Relaxed structures: SnSiGeO6

One point defect at a time was put into SnSiGeO6: O vacancy (site 1 of 6); O vacancy (site 5 of 6). The perfect cell has 27 atoms. Its lattice was held, and the atoms relaxed.

SnSiGeO6 (P1), relaxed in r2SCAN:
27
Lattice="-0.0175 4.8973 5.7635 -4.5753 -2.3946 5.7309 4.6341 -2.4524 5.7518" pbc="T T T"
Sn -0.009 2.185 2.91
O 0.661 -1.597 4.354
Si 2.118 -1.094 4.831
O -2.537 -1.916 5.169
O 2.052 0.496 5.186
O 2.582 -1.845 6.208
O -2.038 0.625 6.205
Ge -2.084 -1.068 6.634
Ge 2.505 1.343 6.651
O -0.507 -1.523 7.185
O -0.539 3.358 7.199
O -3.229 -1.387 7.908
O 1.36 1.025 7.926
Sn 0.036 -2.679 8.644
Sn 0.004 2.202 8.658
O -1.39 -3.769 9.368
O 3.199 -1.358 9.386
O -1.421 1.111 9.383
O 0.675 -1.581 10.102
O -3.945 0.888 10.099
Si 2.131 -1.077 10.58
Si -2.489 1.392 10.577
O 2.066 0.512 10.935
O -2.024 0.641 11.954
Ge 2.519 1.36 12.4
O -0.493 -1.506 12.933
O 1.373 1.041 13.675

A neutral O vacancy (site 1 of 6) in SnSiGeO6 (P1), 27-atom cell, relaxed in r2SCAN (doubtful: the result may have an error that comes from the set-up or the analysis):
26
Lattice="-0.0175 4.8973 5.7635 -4.5753 -2.3946 5.7309 4.6341 -2.4524 5.7518" pbc="T T T"
Sn 0.051 2.199 2.87
O 0.723 -1.532 4.187
Si 2.157 -1.06 4.764
O -2.392 -1.953 5.185
O 1.957 0.498 5.227
O 2.541 -1.925 6.101
O -2.196 0.53 6.167
Ge -2.008 -1.148 6.698
Ge 2.482 1.316 6.674
O -0.697 3.175 7.049
O -0.443 -1.416 7.347
O -3.247 -1.463 7.89
O 1.408 1.039 8.01
Sn -0.029 2.214 8.594
Sn 0.29 -2.35 8.963
O -1.226 -3.537 9.414
O 3.238 -1.293 9.413
O -1.345 1.04 9.414
O -3.904 0.942 10.032
Si 2.103 -1.133 10.547
Si -2.442 1.362 10.574
O 1.771 0.398 10.958
O -2.066 0.606 11.968
Ge 2.345 1.314 12.38
O -0.496 -1.621 12.818
O 1.292 1.154 13.73

A neutral O vacancy (site 1 of 6) in SnSiGeO6 (P1), 27-atom cell, relaxed in PBE (doubtful: the result may have an error that comes from the set-up or the analysis):
26
Lattice="-0.0174 5.0169 5.8603 -4.6483 -2.4452 5.8201 4.7328 -2.5193 5.8547" pbc="T T T"
Sn 0.049 2.283 2.922
O 0.784 -1.558 4.238
Si 2.233 -1.104 4.846
O -2.44 -2.047 5.307
O 2.002 0.45 5.355
O 2.618 -2.02 6.166
O -2.251 0.506 6.226
Ge -2.061 -1.182 6.811
Ge 2.518 1.326 6.793
O -0.721 3.259 7.178
O -0.473 -1.421 7.473
O -3.325 -1.462 8.021
O 1.414 1.088 8.142
Sn -0.014 2.305 8.74
Sn 0.309 -2.374 9.092
O -1.206 -3.588 9.581
O 3.319 -1.302 9.573
O -1.332 1.113 9.58
O -3.925 0.958 10.19
Si 2.183 -1.165 10.726
Si -2.45 1.382 10.753
O 1.831 0.367 11.165
O -2.075 0.577 12.135
Ge 2.398 1.335 12.591
O -0.507 -1.638 13.062
O 1.308 1.217 13.941

A neutral O vacancy (site 5 of 6) in SnSiGeO6 (P1), 27-atom cell, relaxed in r2SCAN:
26
Lattice="-0.0175 4.8973 5.7635 -4.5753 -2.3946 5.7309 4.6341 -2.4524 5.7518" pbc="T T T"
Sn 0.005 2.172 2.969
O 0.726 -1.661 4.412
Si 2.203 -1.074 4.763
O -2.347 -1.964 5.246
O 2.044 0.495 5.192
O 2.731 -1.85 6.101
O -2.058 0.553 6.233
Ge 2.482 1.294 6.688
Ge -1.982 -1.126 6.752
O -0.639 3.354 7.299
O -3.249 -1.414 7.93
O 1.248 0.954 7.884
Sn -0.159 -2.332 8.387
Sn -0.007 2.199 8.707
O -1.376 -3.626 9.243
O 3.251 -1.417 9.438
O -1.387 1.037 9.429
O 0.685 -1.606 10.014
O -3.917 0.914 10.132
Si 2.125 -1.15 10.582
Si -2.447 1.352 10.629
O 2.089 0.445 10.945
O -2.035 0.596 12.015
Ge 2.477 1.389 12.372
O -0.53 -1.543 12.997
O 1.174 1.295 13.509

A neutral O vacancy (site 5 of 6) in SnSiGeO6 (P1), 27-atom cell, relaxed in PBE:
26
Lattice="-0.0174 5.0169 5.8603 -4.6483 -2.4452 5.8201 4.7328 -2.5193 5.8547" pbc="T T T"
Sn 0.006 2.263 3.018
O 0.77 -1.697 4.455
Si 2.259 -1.12 4.844
O 2.078 0.45 5.318
O -2.382 -2.054 5.367
O 2.786 -1.944 6.171
O -2.077 0.538 6.306
Ge 2.512 1.307 6.806
Ge -2.028 -1.153 6.864
O -0.674 3.474 7.436
O 1.246 1.009 8.013
O -3.305 -1.401 8.073
Sn -0.135 -2.372 8.542
Sn -0.009 2.291 8.837
O -1.367 -3.677 9.409
O 3.353 -1.419 9.607
O -1.38 1.103 9.59
O 0.76 -1.658 10.178
O -3.942 0.952 10.279
Si 2.207 -1.189 10.761
Si -2.457 1.374 10.804
O 2.145 0.409 11.161
O -2.053 0.569 12.18
Ge 2.512 1.409 12.581
O -0.549 -1.566 13.229
O 1.178 1.335 13.719
